Computed properties of Mg3CdZn2O6 (P3m1)

Mg3CdZn2O6 was derived from Mg2ZnO3 (P-3m1; itself made from MgO by substitution) by replacing 25% of the Mg by Cd in an ordered pattern. Its cell repeats the parent's along one axis only, so it is a superlattice, whose gap and energy can be far from those of a well-mixed alloy.

Method
Quantum ESPRESSO relaxed the cell in PBEsol, with GBRV 1.5 ultrasoft PBEsol pseudopotentials, cutoffs of 45 Ry for the orbitals and 360 Ry for the density, and Gaussian smearing of 0.1 eV. That geometry also served for the hybrid HSE06+D3(BJ)-ATM (our DFT code).

Computing times, on virtual CPUs of a shared Intel Xeon (Granite Rapids) server
Method | k-points | One run
PBEsol (Quantum ESPRESSO) | 13×13×2 | 2.5 min on 8 CPUs
HSE06+D3(BJ)-ATM (our DFT code) | 7×7×1 | not given
One run is the wall time to compute the 12-atom cell from scratch, at fixed geometry with those k-points, plus any analysis of its bands, orbitals and charges, which differs between methods.

Structure
data_Mg3CdZn2O6
_symmetry_space_group_name_H-M 'P3m1'
_symmetry_Int_Tables_number 156
_cell_length_a 3.044
_cell_length_b 3.044
_cell_length_c 15.044
_cell_angle_alpha 90
_cell_angle_beta 90
_cell_angle_gamma 120
loop_
_atom_site_label
_atom_site_fract_x
_atom_site_fract_y
_atom_site_fract_z
O1 0.6667 0.3333 0.433
O2 0.6667 0.3333 0.9116
O3 0.3333 0.6667 0.0761
O4 0.3333 0.6667 0.5947
O5 0 0 0.2315
O6 0 0 0.7531
Cd1 0.3333 0.6667 0.3325
Mg1 0.3333 0.6667 0.8334
Mg2 0.6667 0.3333 0.1548
Mg3 0.6667 0.3333 0.6729
Zn1 0 0 0.994
Zn2 0 0 0.5122

Stability
At 0 K, the machine-learned potential MACE-MPA-0 finds no imaginary vibration in a supercell of 48 atoms.

Properties
Band gap (eV): PBEsol gives 1.57, HSE06+D3(BJ)-ATM gives 3.20
Formation energy (eV/atom): PBEsol gives −2.001
Volume per atom (Å³): PBEsol gives 10.06

In PBEsol the gap is nearly direct in this ordered cell; the valence edge is mainly O p; the conduction edge is mainly O s, Cd s and O p.